Relaxed structures: HfSSe

In HfSSe, one S atom in 8 was replaced by P, Sb or I. All runs used one cell of 24 atoms, in which the atoms and the lattice relaxed.

HfSSe (P-3m1), relaxed in r2SCAN+D3(BJ) (VASP):
{"group": "P-3m1", "cell": {"a": 3.685, "c": 12.059}, "sites": [["Hf", "2c", 0, 0, 0.261], ["S", "2d", "1/3", "2/3", 0.3754], ["Se", "2d", "1/3", "2/3", 0.8716]]}

P substituting for S in HfSSe (P-3m1), 1 in 8, spin-polarized, relaxed in r2SCAN+D3(BJ) (VASP):
{"group": "P3m1", "cell": {"a": 7.366, "c": 11.933}, "sites": [["Hf", "1c", "2/3", "1/3", 0.2618], ["Hf", "1c", "2/3", "1/3", 0.7385], ["Hf", "3d", 0.1647, 0.3294, 0.7379], ["Hf", "3d", 0.1666, 0.3333, 0.2609], ["P", "1a", 0, 0, 0.6195], ["S", "1b", "1/3", "2/3", 0.3763], ["S", "3d", 0.3324, 0.1662, 0.3768], ["S", "3d", 0.5008, 0.0016, 0.624], ["Se", "1a", 0, 0, 0.1269], ["Se", "1b", "1/3", "2/3", 0.8734], ["Se", "3d", 0.3344, 0.1672, 0.8745], ["Se", "3d", 0.5003, 0.0007, 0.1272]]}

P substituting for S in HfSSe (P-3m1), 1 in 8, spin-polarized, relaxed in PBE+D3(BJ) (VASP):
{"group": "P3m1", "cell": {"a": 7.314, "c": 11.711}, "sites": [["Hf", "1c", "2/3", "1/3", 0.2627], ["Hf", "1c", "2/3", "1/3", 0.7385], ["Hf", "3d", 0.1647, 0.3294, 0.7377], ["Hf", "3d", 0.1667, 0.3333, 0.2608], ["P", "1a", 0, 0, 0.615], ["S", "1b", "1/3", "2/3", 0.3801], ["S", "3d", 0.3316, 0.1658, 0.3809], ["S", "3d", 0.5008, 0.0016, 0.6201], ["Se", "1a", 0, 0, 0.1217], ["Se", "1b", "1/3", "2/3", 0.8782], ["Se", "3d", 0.3344, 0.1672, 0.8795], ["Se", "3d", 0.5006, 0.0011, 0.1223]]}

Sb substituting for S in HfSSe (P-3m1), 1 in 8, spin-polarized, relaxed in r2SCAN+D3(BJ) (VASP):
{"group": "P3m1", "cell": {"a": 7.371, "c": 12.306}, "sites": [["Hf", "1c", "2/3", "1/3", 0.2576], ["Hf", "1c", "2/3", "1/3", 0.7425], ["Hf", "3d", 0.1669, 0.3339, 0.2563], ["Hf", "3d", 0.1685, 0.3371, 0.7492], ["S", "1b", "1/3", "2/3", 0.3695], ["S", "3d", 0.0002, 0.5001, 0.633], ["S", "3d", 0.3328, 0.1664, 0.369], ["Sb", "1a", 0, 0, 0.5923], ["Se", "1a", 0, 0, 0.1269], ["Se", "1b", "1/3", "2/3", 0.8793], ["Se", "3d", 0.3342, 0.1671, 0.8763], ["Se", "3d", 0.5004, 0.0008, 0.1268]]}

Sb substituting for S in HfSSe (P-3m1), 1 in 8, spin-polarized, relaxed in PBE+D3(BJ) (VASP):
{"group": "P3m1", "cell": {"a": 7.313, "c": 12.027}, "sites": [["Hf", "1c", "2/3", "1/3", 0.261], ["Hf", "1c", "2/3", "1/3", 0.741], ["Hf", "3d", 0.1671, 0.3343, 0.2563], ["Hf", "3d", 0.1687, 0.3375, 0.7484], ["S", "1b", "1/3", "2/3", 0.3743], ["S", "3d", 0.0006, 0.5003, 0.6273], ["S", "3d", 0.3303, 0.1652, 0.3749], ["Sb", "1a", 0, 0, 0.5871], ["Se", "1a", 0, 0, 0.1216], ["Se", "1b", "1/3", "2/3", 0.8843], ["Se", "3d", 0.3348, 0.1674, 0.8809], ["Se", "3d", 0.5014, 0.0028, 0.1224]]}

I substituting for S in HfSSe (P-3m1), 1 in 8, spin-polarized, relaxed in r2SCAN+D3(BJ) (VASP):
{"group": "P3m1", "cell": {"a": 7.38, "c": 12.401}, "sites": [["Hf", "1c", "2/3", "1/3", 0.2539], ["Hf", "1c", "2/3", "1/3", 0.7462], ["Hf", "3d", 0.1669, 0.3338, 0.255], ["Hf", "3d", 0.1741, 0.3482, 0.7517], ["I", "1a", 0, 0, 0.5967], ["S", "1b", "1/3", "2/3", 0.3671], ["S", "3d", 0.0024, 0.5012, 0.6353], ["S", "3d", 0.3348, 0.1674, 0.3663], ["Se", "1a", 0, 0, 0.1268], ["Se", "1b", "1/3", "2/3", 0.8843], ["Se", "3d", 0.0003, 0.5002, 0.1259], ["Se", "3d", 0.3307, 0.1654, 0.8742]]}

I substituting for S in HfSSe (P-3m1), 1 in 8, spin-polarized, relaxed in PBE+D3(BJ) (VASP):
{"group": "P3m1", "cell": {"a": 7.328, "c": 12.159}, "sites": [["Hf", "1c", "2/3", "1/3", 0.2538], ["Hf", "1c", "2/3", "1/3", 0.7454], ["Hf", "3d", 0.1669, 0.3339, 0.2551], ["Hf", "3d", 0.1737, 0.3474, 0.7519], ["I", "1a", 0, 0, 0.5935], ["S", "1b", "1/3", "2/3", 0.3712], ["S", "3d", 0.0026, 0.5013, 0.631], ["S", "3d", 0.3352, 0.1676, 0.3703], ["Se", "1a", 0, 0, 0.1219], ["Se", "1b", "1/3", "2/3", 0.8891], ["Se", "3d", 0.0003, 0.5002, 0.1208], ["Se", "3d", 0.3313, 0.1657, 0.8793]]}
